Relaxed structures: CaN2

In CaN2, every Ca atom was replaced by Mg, Zn or Sr. Each began in the structure of CaN2, and the atoms and the lattice relaxed within its symmetry.

CaN2 (I4/mmm), relaxed in PBE (VASP):
{"group": "I4/mmm", "cell": {"a": 3.62, "c": 5.973}, "sites": [["Ca", "2a", 0, 0, 0], ["N", "4e", 0, 0, 0.3948]]}

CaN2 (I4/mmm), relaxed in RPBE (SIESTA):
{"group": "I4/mmm", "cell": {"a": 3.674, "c": 6.051}, "sites": [["Ca", "2a", 0, 0, 0], ["N", "4e", 0, 0, 0.394]]}

MgN2 (I4/mmm), unstable to distortion according to a learned potential, relaxed in PBE (VASP):
{"group": "I4/mmm", "cell": {"a": 3.346, "c": 5.432}, "sites": [["Mg", "2a", 0, 0, 0], ["N", "4e", 0, 0, 0.3812]]}

MgN2 (I4/mmm), unstable to distortion according to a learned potential, relaxed in RPBE (SIESTA):
{"group": "I4/mmm", "cell": {"a": 3.362, "c": 5.591}, "sites": [["Mg", "2a", 0, 0, 0], ["N", "4e", 0, 0, 0.382]]}

ZnN2 (I4/mmm), unstable to distortion according to a learned potential, relaxed in PBE (VASP):
{"group": "I4/mmm", "cell": {"a": 5.288, "c": 4.681}, "sites": [["N", "4e", 0, 0, 0.3712], ["Zn", "2a", 0, 0, 0]]}

ZnN2 (I4/mmm), unstable to distortion according to a learned potential, relaxed in RPBE (SIESTA):
{"group": "I4/mmm", "cell": {"a": 5.162, "c": 4.77}, "sites": [["N", "4e", 0, 0, 0.3704], ["Zn", "2a", 0, 0, 0]]}

SrN2 (I4/mmm), relaxed in PBE (VASP):
{"group": "I4/mmm", "cell": {"a": 3.851, "c": 6.301}, "sites": [["N", "4e", 0, 0, 0.4005], ["Sr", "2a", 0, 0, 0]]}

SrN2 (I4/mmm), relaxed in RPBE (SIESTA):
{"group": "I4/mmm", "cell": {"a": 3.911, "c": 6.391}, "sites": [["N", "4e", 0, 0, 0.3995], ["Sr", "2a", 0, 0, 0]]}

SrN2 (I4/mmm), held on the lattice of CaN2, relaxed in PBE (VASP):
{"group": "I4/mmm", "cell": {"a": 3.62, "c": 5.973}, "sites": [["N", "4e", 0, 0, 0.3961], ["Sr", "2a", 0, 0, 0]]}

SrN2 (I4/mmm), held on the lattice of CaN2, relaxed in RPBE (SIESTA):
{"group": "I4/mmm", "cell": {"a": 3.674, "c": 6.051}, "sites": [["N", "4e", 0, 0, 0.3951], ["Sr", "2a", 0, 0, 0]]}
